Relaxed structures: Ag2CuAsS4

In Ag2CuAsS4, every S atom was replaced by O or Te. Each began in the structure of Ag2CuAsS4, and the atoms and the lattice relaxed within its symmetry.

Ag2CuAsS4 (I-4), relaxed in revPBE0 (VASP):
{"group": "I-4", "cell": {"a": 5.765, "c": 10.495}, "sites": [["Ag", "2a", 0, 0, 0], ["Ag", "2d", 0, 0.5, 0.75], ["As", "2c", 0, 0.5, 0.25], ["Cu", "2b", 0, 0, 0.5], ["S", "8g", 0.2009, 0.2648, 0.3721]]}

Ag2CuAsO4 (I-4), unstable to distortion according to a learned potential, relaxed in PBEsol (our DFT code):
{"group": "I-4", "cell": {"a": 5.006, "c": 8.782}, "sites": [["Ag", "2a", 0, 0, 0], ["Ag", "2d", 0, 0.5, 0.75], ["As", "2c", 0, 0.5, 0.25], ["Cu", "2b", 0, 0, 0.5], ["O", "8g", 0.1698, 0.2739, 0.363]]}

Ag2CuAsO4 (I-4), unstable to distortion according to a learned potential, relaxed in revPBE0 (VASP):
{"group": "I-4", "cell": {"a": 5.094, "c": 9.133}, "sites": [["Ag", "2a", 0, 0, 0], ["Ag", "2d", 0, 0.5, 0.75], ["As", "2c", 0, 0.5, 0.25], ["Cu", "2b", 0, 0, 0.5], ["O", "8g", 0.1692, 0.2848, 0.3577]]}
